CSi5N8 (R-3m)

CSi5N8 was built from GeSi5N8 (R-3m; itself made from Si3N4 by substitution) by replacing Ge by C.

How was it computed?
Structure relaxed by PBE in the program VASP. Relaxed separately: the machine-learned potential MACE-MPA-0.

Computing times, on virtual CPUs of a shared server
Method | k-points | One run
PBE (VASP) | 6×6×6 | 2.7 min on 1 CPU
MACE-MPA-0 | n/a | under 1 s on 1 CPU
One run is the wall time to compute the 14-atom cell from scratch, at fixed geometry with those k-points, plus any analysis of its bands, orbitals and charges, which differs between methods.

A machine-learned potential finds that this structure, once disturbed, distorts and gains at least 222 meV per atom. The formation energy's elemental references include diamond-cubic C.

Where are the atoms?
{"space_group": "R-3m (No. 166, hexagonal axes)", "abc_angstrom": [5.454, 5.454, 13.246], "angles": [90, 90, 120], "sites": [["N", "18h", 0.1797, 0.3595, 0.0827], ["N", "6c", 0, 0, 0.2577], ["Si", "9e", 0, 0.5, 0], ["Si", "6c", 0, 0, 0.1267], ["C", "3b", 0, 0, 0.5]]}

C has 6 N at 1.83 Å.

What is known of its stability?
At 0 K, MACE-MPA-0 finds it unstable, with imaginary vibration at the zone centre (down to 701i cm⁻¹).

What does the calculation predict?
Property | Method and value
Formation energy (eV/atom) | PBE gives −0.346, MACE-MPA-0 gives −0.374
Volume per atom (Å³) | PBE gives 8.12, MACE-MPA-0 gives 8.26
Bulk modulus (GPa) | MACE-MPA-0 gives 295

It has no band gap in PBE. The tight-binding model GFN1-xTB disagrees on the band gap, giving 0.62 eV.